Relaxed structures: AlBN2

In AlBN2, every Al atom was replaced by Sc, In or Sb. Each began in the structure of AlBN2, and the atoms and the lattice relaxed within its symmetry.

AlBN2 (C2/m), unstable to distortion according to a learned potential, relaxed in rev-vdW-DF2 (VASP):
{"group": "C2/m", "cell": {"a": 13.282, "b": 2.757, "c": 5.013, "beta": 108.2}, "sites": [["Al", "4i", 0.1324, 0.5, 0.6811], ["B", "4i", 0.128, 0, 0.1811], ["N", "4i", 0.1197, 0, 0.4573], ["N", "4i", 0.1349, 0.5, 0.0453]]}

SbBN2 (C2/m), relaxed in rev-vdW-DF2 (VASP):
{"group": "C2/m", "cell": {"a": 14.17, "b": 2.873, "c": 4.829, "beta": 96.86}, "sites": [["B", "4i", 0.0562, 0, 0.1916], ["N", "4i", 0.0583, 0, 0.8613], ["N", "4i", 0.0945, 0.5, 0.3126], ["Sb", "4i", 0.149, 0.5, 0.7267]]}

SbBN2 (C2/m), held on the lattice of AlBN2, relaxed in rev-vdW-DF2 (VASP):
{"group": "C2/m", "cell": {"a": 13.284, "b": 2.757, "c": 5.012, "beta": 108.19}, "sites": [["B", "4i", 0.0976, 0, 0.0897], ["N", "4i", 0.0728, 0, 0.3519], ["N", "4i", 0.111, 0.5, 0.9754], ["Sb", "4i", 0.1616, 0.5, 0.6246]]}
